Relaxed structures: CrFe2Ni5

Biaxial strain was applied to CrFe2Ni5 in the (001) plane. Positive strain is tensile. The atoms and the rest of the lattice relaxed, so that the only stress is the imposed one.

CrFe2Ni5 (I4/mmm), spin-polarized, relaxed in r2SCAN (VASP) (doubtful):
{"group": "I4/mmm", "cell": {"a": 5.199, "c": 6.76}, "sites": [["Cr", "2a", 0, 0, 0], ["Fe", "4c", 0, 0.5, 0], ["Ni", "2b", 0, 0, 0.5], ["Ni", "8f", 0.25, 0.25, 0.25]]}

CrFe2Ni5 (I4/mmm), -1% biaxial strain in the (001) plane, spin-polarized, relaxed in PBEsol (our DFT code) (doubtful):
{"group": "I4/mmm", "cell": {"a": 4.876, "c": 7.158}, "sites": [["Cr", "2a", 0, 0, 0], ["Fe", "4c", 0, 0.5, 0], ["Ni", "2b", 0, 0, 0.5], ["Ni", "8f", 0.25, 0.25, 0.25]]}

CrFe2Ni5 (I4/mmm), -1% biaxial strain in the (001) plane, spin-polarized, relaxed in r2SCAN (VASP) (doubtful):
{"group": "I4/mmm", "cell": {"a": 5.147, "c": 6.85}, "sites": [["Cr", "2a", 0, 0, 0], ["Fe", "4c", 0, 0.5, 0], ["Ni", "2b", 0, 0, 0.5], ["Ni", "8f", 0.25, 0.25, 0.25]]}

CrFe2Ni5 (I4/mmm), -2% biaxial strain in the (001) plane, spin-polarized, relaxed in PBEsol (our DFT code) (doubtful):
{"group": "I4/mmm", "cell": {"a": 4.826, "c": 7.228}, "sites": [["Cr", "2a", 0, 0, 0], ["Fe", "4c", 0, 0.5, 0], ["Ni", "2b", 0, 0, 0.5], ["Ni", "8f", 0.25, 0.25, 0.25]]}

CrFe2Ni5 (I4/mmm), -2% biaxial strain in the (001) plane, spin-polarized, relaxed in r2SCAN (VASP) (doubtful):
{"group": "I4/mmm", "cell": {"a": 5.095, "c": 6.94}, "sites": [["Cr", "2a", 0, 0, 0], ["Fe", "4c", 0, 0.5, 0], ["Ni", "2b", 0, 0, 0.5], ["Ni", "8f", 0.25, 0.25, 0.25]]}

CrFe2Ni5 (I4/mmm), -3% biaxial strain in the (001) plane, spin-polarized, relaxed in PBEsol (our DFT code) (doubtful):
{"group": "I4/mmm", "cell": {"a": 4.777, "c": 7.298}, "sites": [["Cr", "2a", 0, 0, 0], ["Fe", "4c", 0, 0.5, 0], ["Ni", "2b", 0, 0, 0.5], ["Ni", "8f", 0.25, 0.25, 0.25]]}

CrFe2Ni5 (I4/mmm), -3% biaxial strain in the (001) plane, spin-polarized, relaxed in r2SCAN (VASP) (doubtful):
{"group": "I4/mmm", "cell": {"a": 5.043, "c": 7.032}, "sites": [["Cr", "2a", 0, 0, 0], ["Fe", "4c", 0, 0.5, 0], ["Ni", "2b", 0, 0, 0.5], ["Ni", "8f", 0.25, 0.25, 0.25]]}

CrFe2Ni5 (I4/mmm), -3% biaxial strain in the (001) plane, other dimensions held, spin-polarized, relaxed in PBEsol (our DFT code) (doubtful):
{"group": "I4/mmm", "cell": {"a": 4.777, "c": 7.087}, "sites": [["Cr", "2a", 0, 0, 0], ["Fe", "4c", 0, 0.5, 0], ["Ni", "2b", 0, 0, 0.5], ["Ni", "8f", 0.25, 0.25, 0.25]]}

CrFe2Ni5 (I4/mmm), -3% biaxial strain in the (001) plane, other dimensions held, spin-polarized, relaxed in r2SCAN (VASP) (doubtful):
{"group": "I4/mmm", "cell": {"a": 5.043, "c": 6.762}, "sites": [["Cr", "2a", 0, 0, 0], ["Fe", "4c", 0, 0.5, 0], ["Ni", "2b", 0, 0, 0.5], ["Ni", "8f", 0.25, 0.25, 0.25]]}
